Relaxed structures: Ni2GeSi

In Ni2GeSi, every Ni atom was replaced by Co, Ru, Pd or Pt. Each began in the structure of Ni2GeSi, and the atoms and the lattice relaxed within its symmetry.

Ni2GeSi (P21/m), relaxed in r2SCAN+rVV10 (our DFT code):
{"group": "P2_1/m", "cell": {"a": 5.172, "b": 3.4, "c": 5.685, "beta": 90.04}, "sites": [["Ge", "2e", 0.187, 0.75, 0.5898], ["Ni", "2e", 0.0111, 0.75, 0.1806], ["Ni", "2e", 0.498, 0.25, 0.7017], ["Si", "2e", 0.3172, 0.25, 0.0809]]}

Ni2GeSi (P21/m), relaxed in PBE (CP2K):
{"group": "P2_1/m", "cell": {"a": 5.268, "b": 3.431, "c": 5.783, "beta": 90.01}, "sites": [["Ge", "2e", 0.1888, 0.75, 0.59], ["Ni", "2e", 0.0123, 0.75, 0.1789], ["Ni", "2e", 0.4995, 0.25, 0.7046], ["Si", "2e", 0.3155, 0.25, 0.0799]]}

Co2GeSi (P21/m), spin-polarized, relaxed in PBEsol (VASP):
{"group": "P2_1/m", "cell": {"a": 5.314, "b": 3.001, "c": 6.019, "beta": 90.17}, "sites": [["Co", "2e", 0.0066, 0.25, 0.8106], ["Co", "2e", 0.4989, 0.75, 0.2908], ["Ge", "2e", 0.1962, 0.25, 0.4356], ["Si", "2e", 0.3113, 0.75, 0.9391]]}

Ru2GeSi (P21/m), relaxed in PBEsol (VASP):
{"group": "P2_1/m", "cell": {"a": 5.818, "b": 2.98, "c": 6.41, "beta": 90.58}, "sites": [["Ge", "2e", 0.1907, 0.25, 0.4469], ["Ru", "2e", 0.0121, 0.25, 0.8138], ["Ru", "2e", 0.4916, 0.75, 0.2935], ["Si", "2e", 0.3169, 0.75, 0.9472]]}

Ru2GeSi (P21/m), relaxed in PBE (CP2K):
{"group": "P2_1/m", "cell": {"a": 5.865, "b": 3.043, "c": 6.5, "beta": 90.62}, "sites": [["Ge", "2e", 0.1924, 0.25, 0.4459], ["Ru", "2e", 0.0111, 0.25, 0.8141], ["Ru", "2e", 0.4929, 0.75, 0.29], ["Si", "2e", 0.3161, 0.75, 0.9463]]}

Pd2GeSi (P21/m), relaxed in PBEsol (VASP):
{"group": "P2_1/m", "cell": {"a": 5.659, "b": 3.467, "c": 6.197, "beta": 90.09}, "sites": [["Ge", "2e", 0.1814, 0.75, 0.5775], ["Pd", "2e", 0.0096, 0.75, 0.1804], ["Pd", "2e", 0.4992, 0.25, 0.7015], ["Si", "2e", 0.318, 0.25, 0.0722]]}

Pd2GeSi (P21/m), relaxed in PBE (CP2K):
{"group": "P2_1/m", "cell": {"a": 5.747, "b": 3.53, "c": 6.31, "beta": 90.04}, "sites": [["Ge", "2e", 0.1836, 0.75, 0.5779], ["Pd", "2e", 0.0085, 0.75, 0.1801], ["Pd", "2e", 0.4989, 0.75, 0.2937], ["Si", "2e", 0.3155, 0.25, 0.0723]]}

Pt2GeSi (P21/m), relaxed in r2SCAN+rVV10 (our DFT code):
{"group": "P2_1/m", "cell": {"a": 5.667, "b": 3.645, "c": 6.046, "beta": 90.31}, "sites": [["Ge", "2e", 0.1832, 0.75, 0.5866], ["Pt", "2e", 0.0004, 0.25, 0.8176], ["Pt", "2e", 0.4936, 0.75, 0.2932], ["Si", "2e", 0.3168, 0.25, 0.082]]}

Pt2GeSi (P21/m), relaxed in PBE (CP2K):
{"group": "P2_1/m", "cell": {"a": 5.732, "b": 3.699, "c": 6.127, "beta": 90.28}, "sites": [["Ge", "2e", 0.1851, 0.75, 0.5886], ["Pt", "2e", 0.0006, 0.75, 0.1814], ["Pt", "2e", 0.4933, 0.75, 0.2904], ["Si", "2e", 0.3149, 0.25, 0.0831]]}

Pd2GeSi (P21/m), held on the lattice of Ni2GeSi, relaxed in PBEsol (VASP):
{"group": "P2_1/m", "cell": {"a": 5.181, "b": 3.414, "c": 5.643, "beta": 90.07}, "sites": [["Ge", "2e", 0.1671, 0.75, 0.5886], ["Pd", "2e", 0.0195, 0.75, 0.1744], ["Pd", "2e", 0.4874, 0.25, 0.688], ["Si", "2e", 0.3339, 0.25, 0.0827]]}

Pd2GeSi (P21/m), held on the lattice of Ni2GeSi, relaxed in PBE (CP2K):
{"group": "P2_1/m", "cell": {"a": 5.267, "b": 3.432, "c": 5.78, "beta": 90.01}, "sites": [["Ge", "2e", 0.1684, 0.75, 0.5855], ["Pd", "2e", 0.0182, 0.75, 0.1749], ["Pd", "2e", 0.4892, 0.25, 0.6907], ["Si", "2e", 0.3322, 0.25, 0.0796]]}
